Relaxed structures: Al2PAs

Biaxial strain was applied to Al2PAs in the (001) plane. Positive strain is tensile. Indices refer to the conventional cell of the ordered crystal (Pmn21). On the hexagonal axes of the simpler crystal in which P and As aren't told apart, (001) is of the type {0001}. The atoms and the rest of the lattice relaxed, so that the only stress is the imposed one.

Al2PAs (Pmn21), -0.8% biaxial strain in the (001) plane, relaxed in PBEsol (VASP):
{"group": "Pmn2_1", "cell": {"a": 3.903, "b": 6.76, "c": 6.485}, "sites": [["Al", "2a", 0, 0.091, 0.0064], ["Al", "2a", 0, 0.4239, 0.4925], ["As", "2a", 0, 0.0872, 0.6287], ["P", "2a", 0, 0.4209, 0.1244]]}

Al2PAs (Pmn21), +0.8% biaxial strain in the (001) plane, relaxed in PBEsol (VASP):
{"group": "Pmn2_1", "cell": {"a": 3.966, "b": 6.869, "c": 6.432}, "sites": [["Al", "2a", 0, 0.091, 0.0083], ["Al", "2a", 0, 0.4238, 0.4945], ["As", "2a", 0, 0.0869, 0.6266], ["P", "2a", 0, 0.4206, 0.1227]]}

Al2PAs (Pmn21), +1.6% biaxial strain in the (001) plane, relaxed in PBEsol (VASP):
{"group": "Pmn2_1", "cell": {"a": 3.997, "b": 6.923, "c": 6.406}, "sites": [["Al", "2a", 0, 0.091, 0.0092], ["Al", "2a", 0, 0.4237, 0.4954], ["As", "2a", 0, 0.0867, 0.6256], ["P", "2a", 0, 0.4205, 0.1219]]}

Al2PAs (Pmn21), +1.6% biaxial strain in the (001) plane, other dimensions held, relaxed in PBEsol (VASP):
{"group": "Pmn2_1", "cell": {"a": 3.997, "b": 6.923, "c": 6.458}, "sites": [["Al", "2a", 0, 0.0909, 0.0084], ["Al", "2a", 0, 0.4237, 0.4948], ["As", "2a", 0, 0.0867, 0.6263], ["P", "2a", 0, 0.4204, 0.1225]]}
